Relaxed structures: WTiMo2S8

In WTiMo2S8, every Ti atom was replaced by Zr or Hf. Each began in the structure of WTiMo2S8, and the atoms and the lattice relaxed within its symmetry.

WTiMo2S8 (P-6m2), relaxed in rVV10 (our DFT code):
{"group": "P-6m2", "cell": {"a": 3.249, "c": 24.675}, "sites": [["Mo", "2h", "1/3", "2/3", 0.2494], ["S", "2h", "1/3", "2/3", 0.0625], ["S", "2h", "1/3", "2/3", 0.4363], ["S", "2i", "2/3", "1/3", 0.186], ["S", "2i", "2/3", "1/3", 0.3128], ["Ti", "1e", "2/3", "1/3", 0], ["W", "1f", "2/3", "1/3", 0.5]]}

WTiMo2S8 (P-6m2), relaxed in vdW-DF2 (VASP):
{"group": "P-6m2", "cell": {"a": 3.319, "c": 25.533}, "sites": [["Mo", "2h", "1/3", "2/3", 0.2495], ["S", "2h", "1/3", "2/3", 0.0604], ["S", "2h", "1/3", "2/3", 0.4383], ["S", "2i", "2/3", "1/3", 0.1879], ["S", "2i", "2/3", "1/3", 0.311], ["Ti", "1e", "2/3", "1/3", 0], ["W", "1f", "2/3", "1/3", 0.5]]}

WTiMo2S8 (P-6m2), relaxed in HSE06+D3(BJ) (our DFT code):
{"group": "P-6m2", "cell": {"a": 3.15, "c": 23.697}, "sites": [["Mo", "2h", "1/3", "2/3", 0.2499], ["S", "2h", "1/3", "2/3", 0.0641], ["S", "2h", "1/3", "2/3", 0.4346], ["S", "2i", "2/3", "1/3", 0.185], ["S", "2i", "2/3", "1/3", 0.3147], ["Ti", "1e", "2/3", "1/3", 0], ["W", "1f", "2/3", "1/3", 0.5]]}

WTiMo2S8 (P-6m2), relaxed in rev-vdW-DF2 (CP2K):
{"group": "P-6m2", "cell": {"a": 3.215, "c": 24.535}, "sites": [["Mo", "2h", "1/3", "2/3", 0.2493], ["S", "2h", "1/3", "2/3", 0.0628], ["S", "2h", "1/3", "2/3", 0.4363], ["S", "2i", "2/3", "1/3", 0.1854], ["S", "2i", "2/3", "1/3", 0.3132], ["Ti", "1e", "2/3", "1/3", 0], ["W", "1f", "2/3", "1/3", 0.5]]}

WZrMo2S8 (P-6m2), relaxed in vdW-DF2 (VASP):
{"group": "P-6m2", "cell": {"a": 3.38, "c": 25.607}, "sites": [["Mo", "2h", "1/3", "2/3", 0.2519], ["S", "2h", "1/3", "2/3", 0.0649], ["S", "2h", "1/3", "2/3", 0.4391], ["S", "2i", "2/3", "1/3", 0.1911], ["S", "2i", "2/3", "1/3", 0.3126], ["W", "1f", "2/3", "1/3", 0.5], ["Zr", "1e", "2/3", "1/3", 0]]}

WZrMo2S8 (P-6m2), relaxed in rev-vdW-DF2 (CP2K):
{"group": "P-6m2", "cell": {"a": 3.271, "c": 24.649}, "sites": [["Mo", "2h", "1/3", "2/3", 0.2519], ["S", "2h", "1/3", "2/3", 0.0678], ["S", "2h", "1/3", "2/3", 0.4373], ["S", "2i", "2/3", "1/3", 0.1889], ["S", "2i", "2/3", "1/3", 0.3147], ["W", "1f", "2/3", "1/3", 0.5], ["Zr", "1e", "2/3", "1/3", 0]]}

WHfMo2S8 (P-6m2), relaxed in r2SCAN+D3(BJ) (our DFT code):
{"group": "P-6m2", "cell": {"a": 3.255, "c": 24.661}, "sites": [["Hf", "1e", "2/3", "1/3", 0], ["Mo", "2h", "1/3", "2/3", 0.252], ["S", "2h", "1/3", "2/3", 0.0659], ["S", "2h", "1/3", "2/3", 0.4379], ["S", "2i", "2/3", "1/3", 0.1901], ["S", "2i", "2/3", "1/3", 0.3139], ["W", "1f", "2/3", "1/3", 0.5]]}

WHfMo2S8 (P-6m2), relaxed in rVV10 (our DFT code):
{"group": "P-6m2", "cell": {"a": 3.301, "c": 24.753}, "sites": [["Hf", "1e", "2/3", "1/3", 0], ["Mo", "2h", "1/3", "2/3", 0.2519], ["S", "2h", "1/3", "2/3", 0.0665], ["S", "2h", "1/3", "2/3", 0.4372], ["S", "2i", "2/3", "1/3", 0.1892], ["S", "2i", "2/3", "1/3", 0.3144], ["W", "1f", "2/3", "1/3", 0.5]]}

WHfMo2S8 (P-6m2), relaxed in HSE06+D3(BJ) (our DFT code):
{"group": "P-6m2", "cell": {"a": 3.204, "c": 23.802}, "sites": [["Hf", "1e", "2/3", "1/3", 0], ["Mo", "2h", "1/3", "2/3", 0.2522], ["S", "2h", "1/3", "2/3", 0.0686], ["S", "2h", "1/3", "2/3", 0.4356], ["S", "2i", "2/3", "1/3", 0.1883], ["S", "2i", "2/3", "1/3", 0.316], ["W", "1f", "2/3", "1/3", 0.5]]}

WHfMo2S8 (P-6m2), relaxed in rev-vdW-DF2 (CP2K):
{"group": "P-6m2", "cell": {"a": 3.263, "c": 24.624}, "sites": [["Hf", "1e", "2/3", "1/3", 0], ["Mo", "2h", "1/3", "2/3", 0.2515], ["S", "2h", "1/3", "2/3", 0.0665], ["S", "2h", "1/3", "2/3", 0.4371], ["S", "2i", "2/3", "1/3", 0.1884], ["S", "2i", "2/3", "1/3", 0.3145], ["W", "1f", "2/3", "1/3", 0.5]]}

WHfMo2S8 (P-6m2), held on the lattice of WTiMo2S8, relaxed in r2SCAN+D3(BJ) (our DFT code):
{"group": "P-6m2", "cell": {"a": 3.203, "c": 24.54}, "sites": [["Hf", "1e", "2/3", "1/3", 0], ["Mo", "2h", "1/3", "2/3", 0.2519], ["S", "2h", "1/3", "2/3", 0.0668], ["S", "2h", "1/3", "2/3", 0.437], ["S", "2i", "2/3", "1/3", 0.1891], ["S", "2i", "2/3", "1/3", 0.3147], ["W", "1f", "2/3", "1/3", 0.5]]}

WHfMo2S8 (P-6m2), held on the lattice of WTiMo2S8, relaxed in rVV10 (our DFT code):
{"group": "P-6m2", "cell": {"a": 3.249, "c": 24.675}, "sites": [["Hf", "1e", "2/3", "1/3", 0], ["Mo", "2h", "1/3", "2/3", 0.2518], ["S", "2h", "1/3", "2/3", 0.0673], ["S", "2h", "1/3", "2/3", 0.4364], ["S", "2i", "2/3", "1/3", 0.1884], ["S", "2i", "2/3", "1/3", 0.3151], ["W", "1f", "2/3", "1/3", 0.5]]}

WHfMo2S8 (P-6m2), held on the lattice of WTiMo2S8, relaxed in HSE06+D3(BJ) (our DFT code):
{"group": "P-6m2", "cell": {"a": 3.15, "c": 23.69}, "sites": [["Hf", "1e", "2/3", "1/3", 0], ["Mo", "2h", "1/3", "2/3", 0.2521], ["S", "2h", "1/3", "2/3", 0.0695], ["S", "2h", "1/3", "2/3", 0.4346], ["S", "2i", "2/3", "1/3", 0.1873], ["S", "2i", "2/3", "1/3", 0.3169], ["W", "1f", "2/3", "1/3", 0.5]]}

WHfMo2S8 (P-6m2), held on the lattice of WTiMo2S8, relaxed in rev-vdW-DF2 (CP2K):
{"group": "P-6m2", "cell": {"a": 3.215, "c": 24.535}, "sites": [["Hf", "1e", "2/3", "1/3", 0], ["Mo", "2h", "1/3", "2/3", 0.2512], ["S", "2h", "1/3", "2/3", 0.0673], ["S", "2h", "1/3", "2/3", 0.4363], ["S", "2i", "2/3", "1/3", 0.1874], ["S", "2i", "2/3", "1/3", 0.3151], ["W", "1f", "2/3", "1/3", 0.5]]}
